Tetragonal CoNiPt6 from first principles

CoNiPt6 was derived from FeIrPt6 (I4/mmm) by replacing Ir by Ni, then replacing Fe by Co.

How was it computed?
Structure relaxed by r2SCAN in the program VASP. Relaxed separately: PBEsol (VASP) and the machine-learned potential MACE-MPA-0.

Computing times, on virtual CPUs of a shared Intel Xeon server
Method | k-points | One run
r2SCAN (VASP) | 9×9×9 | not given
r2SCAN (GPAW) | 9×9×9 | 34 min on 8 CPUs
PBEsol (VASP) | 9×9×9 | not given
v2-sregTM (VASP) | 9×9×9 | not given
MACE-MPA-0 | n/a | under 1 s on 1 CPU
PBEsol+DMFT (w2dynamics) | 10×10×10 | not given
One run is the wall time to compute the 8-atom cell from scratch, at fixed geometry with those k-points, plus any analysis of its bands, orbitals and charges, which differs between methods. DMFT's k-points and times are for primitive cells, which can have fewer atoms, and one run covers its bands and all the iterations of its loop.

r2SCAN tends to overstate a metal's moments. The spins were started parallel, and another order may lie lower.

Where are the atoms?
The crystal is tetragonal (I4/mmm). Its primitive cell in JSON:
{"lattice_angstrom": [[0.0, -3.8757, 0.0], [-3.8757, 0.0, 0.0], [1.9378, -1.9378, -7.6418]], "species": ["Co", "Ni", "Pt", "Pt", "Pt", "Pt", "Pt", "Pt"], "fractional": [[0.0, 0.0, 0.0], [0.5, 0.5, 0.0], [0.2517, 0.7483, 0.4966], [0.7483, 0.2517, 0.5034], [0.6153, 0.8847, 0.7693], [0.3847, 0.1153, 0.2307], [0.1153, 0.3847, 0.7693], [0.8847, 0.6153, 0.2307]]}

What is known of its stability?
At 0 K, MACE-MPA-0 finds no imaginary vibration in a supercell of 32 atoms.

What does the calculation predict?
Property | Method and value
Formation energy (eV/atom) | r2SCAN gives −0.106, PBEsol gives −0.048, MACE-MPA-0 gives −0.064
Spin moment per atom (μB) | r2SCAN gives 0.66, PBEsol gives 0.59
Volume per atom (Å³) | r2SCAN gives 14.35, PBEsol gives 13.98, MACE-MPA-0 gives 14.64
Bulk modulus (GPa) | MACE-MPA-0 gives 253

It has no band gap in r2SCAN, and the states at the Fermi level are mainly Pt d. Dynamical mean-field theory (PBEsol+DMFT in w2dynamics; U = 7.3 eV and J = 0.88 eV on Co d; U = 8.5 eV and J = 0.93 eV on Ni d) describes the paramagnet at 600 K. Such results depend on U and J. The paramagnet is a metal whose quasiparticles are damped, so its mass enhancement is rough. It has a mass enhancement of 2.4 and unscreened d moments of up to 1.7 μB.